Relaxed structures: GeBiSbTe4

Sheets with different numbers of (0001) layers were taken from layered GeBiSbTe4, stacked as in the bulk. Indices refer to the conventional cell of the ordered crystal (R3m). Each sheet stands free in vacuum, and its atoms and in-plane lattice relaxed.

GeBiSbTe4 (R3m), relaxed in rev-vdW-DF2 (Quantum ESPRESSO):
{"group": "R3m", "cell": {"a": 4.309, "c": 41.667}, "sites": [["Bi", "3a", 0, 0, 0.5723], ["Ge", "3a", 0, 0, 0.4294], ["Sb", "3a", 0, 0, 0.0038], ["Te", "3a", 0, 0, 0.1293], ["Te", "3a", 0, 0, 0.2903], ["Te", "3a", 0, 0, 0.7118], ["Te", "3a", 0, 0, 0.8631]]}

A sheet of GeBiSbTe4 (R3m), 2 layers, relaxed in rev-vdW-DF2 (Quantum ESPRESSO):
14
Lattice="4.284 0 0 -2.142 3.7101 0 0 0 37.9651" pbc="T T F"
Te 0 0 6.375
Bi 0 2.473 8.155
Te 2.142 1.237 10.276
Sb 0 0 12.269
Te 0 2.473 13.997
Ge 2.142 1.237 16.146
Te 0 0 17.546
Te 0 2.473 20.424
Bi 2.142 1.237 22.221
Te 0 0 24.33
Sb 0 2.473 26.338
Te 2.142 1.237 28.055
Ge 0 0 30.229
Te 0 2.473 31.612
